InBPAs (Pm)

InBPAs was derived from InGaPAs (Pm; itself made from InP by substitution) by replacing Ga by B.

We optimised the atoms and lattice with plane-wave PBEsol in VASP, keeping the symmetry. For comparison we relaxed it with the machine-learned potential MACE-MPA-0.

Computing times, on virtual CPUs of a shared server
Method | k-points | One run
PBEsol (VASP) | 6×10×6 | 3.1 min on 2 CPUs
r2SCAN (VASP) | 6×10×6 | 4 min on 6 CPUs
MACE-MPA-0 | n/a | under 1 s on 1 CPU
One run is the wall time to compute the 8-atom cell from scratch, at fixed geometry with those k-points, plus any analysis of its bands, orbitals and charges, which differs between methods.

The density of states is a broadened average over interpolated bands, and can be 20% or more from the value at the Fermi level itself. The orbitals' densities at the program's own Fermi level add up to more than the PBEsol density of states. Two such values in three are over 10% too low, and some by half. The formation energy's elemental references include orthorhombic P.

{"space_group": "Pm (No. 6)", "abc_angstrom": [6.724, 3.641, 6.729], "angles": [90, 114.33, 90], "sites": [["P", "1a", 0.3455, 0, 0.1572], ["P", "1b", 0.9071, 0.5, 0.0931], ["B", "1a", 0.0073, 0, 0.0106], ["B", "1a", 0.4929, 0, 0.4895], ["As", "1b", 0.4029, 0.5, 0.5974], ["As", "1a", 0.8444, 0, 0.6528], ["In", "1b", 0.9954, 0.5, 0.4895], ["In", "1b", 0.5045, 0.5, 0.0098]]}

Method | Formation energy (eV/atom) | Volume per atom (Å³) | Bulk modulus (GPa) | Density of states at E_F (states/eV per atom)
PBEsol | 0.136 | 18.76 | n/a | 0.05
MACE-MPA-0 | 0.086 | 19.47 | 71 | n/a

It has no band gap in PBEsol.

At 0 K, MACE-MPA-0 finds no imaginary vibration in a supercell of 32 atoms. In PBEsol it is unstable against its elements.